Monoclinic RbSnCl3 from first principles

This crystal was built from RbGeCl3 (P21/m) by replacing Ge by Sn.

Method
Structure relaxed by PBEsol in the program VASP. Also run on that structure: the hybrid HSE06@PBE (GPAW).

Computing times, on virtual CPUs of a shared Intel Xeon server
Method | k-points | One run
PBEsol (VASP) | 5×4×3 | not given
HSE06@PBE (GPAW) | 3×2×2 | 82 s on 4 CPUs
One run is the wall time to compute the 10-atom cell from scratch, at fixed geometry with those k-points, plus any analysis of its bands, orbitals and charges, which differs between methods.

Structure
The crystal is monoclinic, P21/m (No. 11), with a = 5.714 Å, b = 7.204 Å, c = 8.143 Å, β = 106.8°. Its sites are Cl 2e (0.629, 1/4, 0.104), 4f (0.179, 0.502, 0.320); Sn 2e (0.073, 1/4, 0.097); Rb 2e (0.326, 1/4, 0.682). Rb has 7 Cl at 3.35 to 3.39 Å; Sn has 3 Cl at 2.51 to 2.56 Å.

Properties
Property | PBEsol | HSE06@PBE
Band gap (eV) | 2.75 | 3.53
Formation energy (eV/atom) | −1.444 | n/a
Volume per atom (Å³) | 32.09 | n/a
Harmonic-mean electron mass (m_e) | 3.062 | n/a

In PBEsol the gap is indirect; the valence edge is mainly Cl p and Sn s; the conduction edge is mainly Sn p and Cl p.

Stability
At 0 K, PBEsol finds a vibration that is very soft or unstable.